Crystal record: Ni6Ga6Sb (Immm)

The starting structure is that of ZrFe6Ga6 (Immm), with Fe replaced by Ni, and Zr replaced by Sb.

VASP relaxed the atoms and the lattice in PBE, with PBE PAW potentials (Ni_pv, Ga_d, Sb), a 520 eV cutoff, Gaussian smearing of 0.1 eV and 6×6×6 k-points along the computed cell's own vectors. The spins are collinear and spin–orbit coupling is left out, so no moment has an orbital part. An atom's moment is the part within a sphere round it, so the atoms' moments needn't add up to the cell's.

Computing times, on virtual CPUs of a shared server
Method | k-points | Work | Runs | Total CPU time
PBE (VASP) | 6×6×6 | 1 cell of 13 atoms, relaxed | 6 | 5.3 h
A total includes any relaxation, mostly from another method's geometry, and further runs for band edges, spin states, other properties or references, whose cells and meshes can differ.

A machine-learned potential finds that the relaxed structure, once disturbed, distorts and gains about 49 meV per atom or more. The PBE formation energy is against the pure elements, each relaxed by the same method, and has no fitted corrections. In a test on known compounds, such values lay typically 0.05 eV per atom from measured enthalpies, and over 0.18 in one case of ten. It doesn't show whether the crystal is stable against other compounds.

Net spin moment of the 13-atom cell: PBE gives 0.00 μB
Formation energy: PBE gives −0.244 eV/atom
Volume: PBE gives 14.01 Å³ per atom

In PBE the state given has no atom with a moment of 0.1 μB or more, and no gap or one of under 0.1 eV. Its spins started with sizes of 1.5 μB on Ni. The crystal was first relaxed from a start with parallel spins, and two other patterns of signs were then tried at that geometry. Both ended with much the same moments as the first. An order that wasn't tried may lie lower. The relaxation kept the symmetry of the atoms and their starting spins. Any distortions of under 0.02 Å were then averaged out.

The crystal is orthorhombic, Immm (No. 71), with a = 5.071 Å, b = 8.152 Å, c = 8.815 Å. These and the sites are of the conventional cell, and the computed one has 13 atoms.

Element | Site | Position | Spin moment in PBE (μB)
Ni | 4h | 1/2, 0.2459, 0 | 0.00
Ni | 8k | 1/4, 1/4, 1/4 | 0.00
Ga | 4g | 0, 0.3382, 0 | 0.00
Ga | 4i | 0, 0, 0.3441 | 0.00
Ga | 4j | 1/2, 0, 0.1818 | 0.00
Sb | 2a | 0, 0, 0 | 0.00